Crystal record: Y2MnCoO6 (P-6m2)

This crystal was modelled from Y2MnFeO6 (P-6m2; itself made from YMnO3 by substitution) by replacing Fe by Co.

How was it computed?
The geometry is from PBEsol (420 eV cutoff) under symmetry constraints. Single-point runs followed with r2SCAN. Values from the machine-learned potential MACE-MPA-0 follow a separate relaxation.

Computing times, on virtual CPUs of a shared Intel Xeon (Granite Rapids) server
Method | k-points | One run
PBEsol | 10×10×3 | 2.4 min on 1 CPU
r2SCAN | 10×10×3 | 5 min on 2 CPUs
MACE-MPA-0 | n/a | under 1 s on 1 CPU
One run is the wall time to compute the 10-atom cell from scratch, at fixed geometry with those k-points, plus any analysis of its bands, orbitals and charges, which differs between methods.

A machine-learned potential finds that this structure, once disturbed, distorts and gains at least 17 meV per atom. PBEsol often misses the gap of magnetic compounds like this one. The formation energy's elemental references include antiferromagnetic fcc Mn. Bulk Y2MnCoO6 was computed with parallel spins. At its relaxed geometry under PBEsol, the lower of two antiparallel starts ends about 20 meV per magnetic atom lower, so the moment, gap and stability given are not the ground state's.

Where are the atoms?
The crystal is hexagonal (P-6m2). Its primitive cell in extended XYZ format, in Å:
10
Lattice="3.5066 0 0 -1.7533 3.0368 0 0 0 11.2744" pbc="T T T"
O 0 2.025 1.836
O 1.753 1.012 7.487
O 1.753 1.012 3.788
O 0 2.025 9.439
O 0 0 0
O 0 0 5.637
Mn 1.753 1.012 5.637
Co 0 2.025 0
Y 0 0 2.756
Y 0 0 8.518

What is known of its stability?
At 0 K, MACE-MPA-0 finds it unstable, with imaginary vibration in a supercell of 40 atoms (down to 113i cm⁻¹).

What does the calculation predict?
Property | Method and value
Formation energy (eV/atom) | PBEsol gives −2.451
Spin moment per atom (μB) | PBEsol gives 0.56, r2SCAN gives 0.78
Volume per atom (Å³) | PBEsol gives 12.01, MACE-MPA-0 gives 12.90
Bulk modulus (GPa) | MACE-MPA-0 gives 145

It has no band gap in PBEsol, and the states at the Fermi level are mainly Co d.